BaCaPd (P21/m)

This crystal was modelled from BaCaNi (P21/m) by replacing Ni by Pd.

How was it computed?
The DFT code relaxed the cell in r2SCAN, with the DFT code's soft PAW datasets, plane waves to 500 eV, Gaussian smearing of 0.1 eV. A copy was also relaxed with the hybrid HSE06, PBEsol and the machine-learned potential PET-OMat-S.

Computing times, on virtual CPUs of a shared AMD EPYC server
Method | k-points | One run
r2SCAN | 6×8×4 | 1.7 min on 1 CPU
PBEsol | 6×8×4 | 65 s on 1 CPU
r2SCAN (second run) | 6×8×4 | 48 s on 1 CPU
HISS | 6×8×4 | 57 s on 6 CPUs
HSE06 | 6×8×4 | 55 s on 6 CPUs
PET-OMat-S | n/a | under 1 s on 1 CPU
One run is the wall time to compute the 6-atom cell from scratch, at fixed geometry with those k-points, plus any analysis of its bands, orbitals and charges, which differs between methods.

HSE06 tends to make a metal's bands too wide and its moments too large, so a GGA is often nearer to measurement. The density of states is a broadened average over interpolated bands, and can be 20% or more from the value at the Fermi level itself.

What does the calculation predict?
Formation energy (eV/atom): r2SCAN gives −0.486, HSE06 gives −0.548, PBEsol gives −0.451, PET-OMat-S gives −0.480
Volume per atom (Å³): r2SCAN gives 37.65, HSE06 gives 38.36, PBEsol gives 35.47, PET-OMat-S gives 38.26
Bulk modulus (GPa): HSE06 gives 18, PBEsol gives 20, PET-OMat-S gives 19
Density of states at E_F (states/eV per atom): r2SCAN gives 0.47, HSE06 gives 0.42, PBEsol gives 0.50
Shear modulus (GPa): HSE06 gives 9, PBEsol gives 10, PET-OMat-S gives 9
Debye temperature from elasticity (K): HSE06 gives 150, PBEsol gives 150, PET-OMat-S gives 149
Highest phonon at Γ (cm⁻¹): r2SCAN gives 176, HSE06 gives 172, PBEsol gives 179, PET-OMat-S gives 172

It has no band gap in r2SCAN. It has none in HISS or HSE06 either.

What is known of its stability?
At 0 K, r2SCAN finds no imaginary vibration at the zone centre.

Where are the atoms?
The crystal is monoclinic (P21/m). Its primitive cell in extended XYZ format, in Å:
6
Lattice="5.943 0 0.0201 0 4.548 0 -1.3845 0 8.3539" pbc="T T T"
Ca 0.708 3.411 7.282
Ca 3.85 1.137 1.092
Pd 3.71 3.411 8.023
Pd 0.848 1.137 0.352
Ba 0.802 3.411 2.652
Ba 3.757 1.137 5.722